Computed properties of TiMoPt4Ag2 (P-4m2)

This crystal was derived from TiNbCo4Ag2 (P-4m2; itself made from TiCo3 by substitution) by replacing Nb by Mo, then replacing Co by Pt.

Method
r2SCAN: meta-GGA DFT (our DFT code), gave the structure
HSE06: hybrid DFT (our DFT code), relaxed for itself
PBEsol: plane-wave DFT (our DFT code), relaxed for itself

Computing times, on virtual CPUs of a shared AMD EPYC server
Method | k-points | One run
r2SCAN (our DFT code) | 10×10×5 | 2.2 min on 2 CPUs
r2SCAN (VASP) | 10×10×5 | not given
PBEsol (our DFT code) | 10×10×5 | 2.4 min on 1 CPU
OFR2 (VASP) | 10×10×5 | not given
r2SCAN+rVV10 (our DFT code) | 10×10×5 | 2.1 min on 1 CPU
HISS (our DFT code) | 8×8×4 | 2.1 min on 12 CPUs
HSE06 (our DFT code) | 8×8×4 | 1.8 min on 12 CPUs
PBEsol+DMFT (w2dynamics) | 10×10×4 | not given
One run is the wall time to compute the 8-atom cell from scratch, at fixed geometry with those k-points, plus any analysis of its bands, orbitals and charges, which differs between methods. DMFT's k-points and times are for primitive cells, which can have fewer atoms, and one run covers its bands and all the iterations of its loop.

r2SCAN tends to overstate a metal's moments. HSE06 tends to make a metal's bands too wide and its moments too large, so a GGA is often nearer to measurement. The density of states is a broadened average over interpolated bands, and can be 20% or more from the value at the Fermi level itself. Bulk TiMoPt4Ag2 was computed with parallel spins. At its relaxed geometry under PBEsol, the lower of two antiparallel starts ends within 15 meV per magnetic atom, so the true order is left open. That test may not hold for r2SCAN, which finds much larger moments.

Structure
{"space_group": "P-4m2 (No. 115)", "abc_angstrom": [3.959, 3.959, 8.077], "angles": [90, 90, 90], "sites": [["Ti", "1a", 0, 0, 0], ["Pt", "1b", 0.5, 0.5, 0], ["Pt", "2g", 0, 0.5, 0.2438], ["Pt", "1c", 0.5, 0.5, 0.5], ["Mo", "1d", 0, 0, 0.5], ["Ag", "2g", 0.5, 0, 0.2471]]}

Properties
Method | Formation energy (eV/atom) | Spin moment per atom (μB) | Volume per atom (Å³) | Density of states at E_F (states/eV per atom)
r2SCAN | −0.184 | 0.50 | 15.82 | 0.48
HSE06 | −0.222 | 0.52 | 15.80 | 0.26
PBEsol | −0.139 | 0.42 | 15.41 | 0.94

It has no band gap in r2SCAN, and the states at the Fermi level are mainly Mo d, Ti d and Pt d. It has none in HISS or HSE06 either. LDA in the program VASP disagrees on the density of states at E_F, giving 1.21 states/eV per atom. Dynamical mean-field theory (PBEsol+DMFT in w2dynamics; U = 3.2 eV and J = 0.53 eV on Mo d; U = 3.7 eV and J = 0.57 eV on Ti d) describes the paramagnet at 600 K. Such results depend on U and J. The paramagnet is a bad metal, in which d electrons of Mo scatter too strongly to form quasiparticles, so it has no mass enhancement. It has unscreened d moments of up to 2.4 μB.

Stability
At 0 K, the machine-learned potential SevenNet-0 finds no imaginary vibration in a supercell of 32 atoms.